Crystal record: Ge2BiGaTe5 (Cm)

This crystal was derived from Ge2BiSbTe5 (Cm; itself made from Ge2Sb2Te5 by substitution) by replacing Sb by Ga.

Method
r2SCAN: meta-GGA DFT (our DFT code), gave the structure
HSE06: hybrid DFT (our DFT code), relaxed for itself
PBEsol: plane-wave DFT (our DFT code), relaxed for itself

Computing times, on virtual CPUs of a shared AMD EPYC server
Method | k-points | One run
r2SCAN (our DFT code) | 5×5×4 | 2.3 min on 1 CPU
PBEsol (our DFT code) | 5×5×4 | 87 s on 1 CPU
r2SCAN0 (our DFT code) | 3×3×2 | 1.7 min on 2 CPUs
HSE06 (our DFT code) | 3×3×2 | 2 min on 1 CPU
One run is the wall time to compute the 9-atom cell from scratch, at fixed geometry with those k-points, plus any analysis of its bands, orbitals and charges, which differs between methods. Semilocal runs correct the energies, forces and stresses of r2SCAN0 (our DFT code) and HSE06 (our DFT code) for a coarse k-mesh, and a single run's time leaves them out.

A machine-learned potential finds that this structure, once disturbed, distorts and gains at least 19 meV per atom. Spin-orbit coupling is left out of the properties listed below, though the crystal holds Bi and Te. The HSE06 k-mesh is coarse, which can put its gap about 0.05 eV off.

Structure
data_Ge2BiGaTe5
_symmetry_space_group_name_H-M 'Cm'
_symmetry_Int_Tables_number 8
_cell_length_a 13.644
_cell_length_b 6.085
_cell_length_c 9.49
_cell_angle_alpha 90
_cell_angle_beta 132.93
_cell_angle_gamma 90
loop_
_atom_site_label
_atom_site_fract_x
_atom_site_fract_y
_atom_site_fract_z
Ge1 0.4797 0 0.9755
Ge2 0.0838 0 0.7939
Ga1 0.6475 0 0.5411
Te1 0.8074 0 0.464
Te2 0.4123 0 0.1906
Te3 0.0205 0 0.0107
Te4 0.6226 0 0.7961
Te5 0.2197 0 0.6244
Bi1 0.3066 0 0.4037

Properties
Property | r2SCAN | HSE06 | PBEsol
Band gap (eV) | 0.34 | 0.58 | 0.05
Formation energy (eV/atom) | −0.096 | −0.114 | −0.088
Volume per atom (Å³) | 32.05 | 31.68 | 30.06
Harmonic-mean electron mass (m_e) | 0.238 | 0.210 | n/a

In r2SCAN the gap is indirect; the valence edge is mainly Te p. r2SCAN0 typically makes a semiconductor's gap 0.7 eV too wide. The hybrid r2SCAN0 in our DFT code disagrees on the band gap, giving 1.32 eV. VdW-DF2 in the program VASP disagrees on the volume per atom, giving 37.25 Å³.

Stability
At 0 K, r2SCAN finds it unstable, with imaginary vibration at the zone centre (down to 98i cm⁻¹).